Relaxed structures: ZnF2

In ZnF2, every Zn atom was replaced by Cd or Hg. Each began in the structure of ZnF2, and the atoms and the lattice relaxed within its symmetry.

ZnF2 (R-3m), relaxed in rev-vdW-DF2 (VASP):
{"group": "R-3m", "cell": {"a": 3.191, "c": 12.22}, "sites": [["F", "6c", 0, 0, 0.2555], ["Zn", "3a", 0, 0, 0]]}

ZnF2 (R-3m), relaxed in r2SCAN+D3(BJ) (VASP):
{"group": "R-3m", "cell": {"a": 3.168, "c": 11.801}, "sites": [["F", "6c", 0, 0, 0.2545], ["Zn", "3a", 0, 0, 0]]}

ZnF2 (R-3m), relaxed in optB88-vdW (SIESTA):
{"group": "R-3m", "cell": {"a": 3.231, "c": 11.708}, "sites": [["F", "6c", 0, 0, 0.2531], ["Zn", "3a", 0, 0, 0]]}

CdF2 (Fm-3m), relaxed in rev-vdW-DF2 (VASP):
{"group": "Fm-3m", "cell": {"a": 5.439}, "sites": [["Cd", "4a", 0, 0, 0], ["F", "8c", 0.25, 0.25, 0.25]]}

CdF2 (Fm-3m), relaxed in r2SCAN+D3(BJ) (VASP):
{"group": "Fm-3m", "cell": {"a": 5.389}, "sites": [["Cd", "4a", 0, 0, 0], ["F", "8c", 0.25, 0.25, 0.25]]}

HgF2 (Fm-3m), relaxed in rev-vdW-DF2 (VASP):
{"group": "Fm-3m", "cell": {"a": 5.597}, "sites": [["F", "8c", 0.25, 0.25, 0.25], ["Hg", "4a", 0, 0, 0]]}

HgF2 (Fm-3m), relaxed in r2SCAN+D3(BJ) (VASP):
{"group": "Fm-3m", "cell": {"a": 5.547}, "sites": [["F", "8c", 0.25, 0.25, 0.25], ["Hg", "4a", 0, 0, 0]]}

HgF2 (Fm-3m), relaxed in optB88-vdW (SIESTA):
{"group": "Fm-3m", "cell": {"a": 5.615}, "sites": [["F", "8c", 0.25, 0.25, 0.25], ["Hg", "4a", 0, 0, 0]]}
